Computed properties of Cd3SSeTe (I4mm)

This crystal was modelled from Ge3SSeTe (I4mm; itself made from GeSe by substitution) by replacing Ge by Pb, then replacing Pb by Cd.

We optimised the atoms and lattice with plane-wave PBEsol in VASP, keeping the symmetry. For comparison we relaxed it with the machine-learned potential PET-OMat-S.

Computing times, on virtual CPUs of a shared server
Method | k-points | One run
PBEsol (VASP) | 9×9×9 | 2.5 min on 1 CPU
PET-OMat-S | n/a | under 1 s on 1 CPU
One run is the wall time to compute the 6-atom cell from scratch, at fixed geometry with those k-points, plus any analysis of its bands, orbitals and charges, which differs between methods.

A machine-learned potential finds that this structure, once disturbed, distorts and gains at least 172 meV per atom. The density of states is a broadened average over interpolated bands, and can be 20% or more from the value at the Fermi level itself. The formation energy's elemental references include the S8 molecule.

The crystal is tetragonal (I4mm). Its primitive cell in POSCAR format:
Cd3SSeTe
1.0
0 -4.0138 0
-4.0138 0 0
2.0069 -2.0069 -8.7118
S Cd Se Te
1 3 1 1
Direct
0.168 0.832 0.664
0.0177 0.9823 0.9646
0.3218 0.6782 0.3564
0.6715 0.3285 0.6569
0.8258 0.1742 0.3484
0.4952 0.5048 0.0096

At 0 K, PET-OMat-S finds it unstable, with imaginary vibration at the zone centre (down to 43i cm⁻¹).

Formation energy (eV/atom): PBEsol gives −0.377, PET-OMat-S gives −0.387
Volume per atom (Å³): PBEsol gives 23.39, PET-OMat-S gives 24.92
Density of states at E_F (states/eV per atom): PBEsol gives 0.16

It has no band gap in PBEsol. Local-orbital RPBE in the program SIESTA has no result, as it relaxes the crystal to another structure.